Crystal record: Tl3ZnCl5 (I4/mcm)

Tl3ZnCl5 was derived from Rb3ZnCl5 (I4/mcm; itself made from Cs3ZnCl5 by substitution) by replacing Rb by Tl.

The geometry is from PBEsol (VASP, 450 eV cutoff) under symmetry constraints. Single-point runs followed with the hybrid HSE06@PBE (GPAW) and r2SCAN (VASP). Values from the machine-learned potential PET-OMat-S follow a separate relaxation.

Computing times, on virtual CPUs of a shared server
Method | k-points | One run
PBEsol (VASP) | 3×3×3 | not given
r2SCAN (VASP) | 3×3×3 | not given
HSE06@PBE (GPAW) | 2×2×2 | 9.1 min on 6 CPUs
PET-OMat-S | n/a | under 1 s on 1 CPU
One run is the wall time to compute the 18-atom cell from scratch, at fixed geometry with those k-points, plus any analysis of its bands, orbitals and charges, which differs between methods.

Spin-orbit coupling is left out of the properties listed below, though the crystal holds Tl.

data_Tl3ZnCl5
_symmetry_space_group_name_H-M 'I4/mcm'
_symmetry_Int_Tables_number 140
_cell_length_a 8.214
_cell_length_b 8.214
_cell_length_c 14.352
_cell_angle_alpha 90
_cell_angle_beta 90
_cell_angle_gamma 90
loop_
_atom_site_label
_atom_site_fract_x
_atom_site_fract_y
_atom_site_fract_z
Cl1 0.3458 0.1542 0.1545
Cl2 0 0 0
Zn1 0 0.5 0.25
Tl1 0.1567 0.3433 0
Tl2 0 0 0.25

Zn has 4 Cl at 2.26 Å.

Property | Method and value
Band gap (eV) | PBEsol gives 3.08, HSE06@PBE gives 3.96, r2SCAN gives 3.58
Formation energy (eV/atom) | PBEsol gives −1.059, PET-OMat-S gives −1.244
Volume per atom (Å³) | PBEsol gives 26.90, PET-OMat-S gives 30.17
Harmonic-mean electron mass (m_e) | PBEsol gives 0.745

In PBEsol the gap is direct; the valence edge is mainly Cl p and Tl s.

At 0 K, PET-OMat-S finds it unstable, with imaginary vibration at the zone centre (down to 40i cm⁻¹).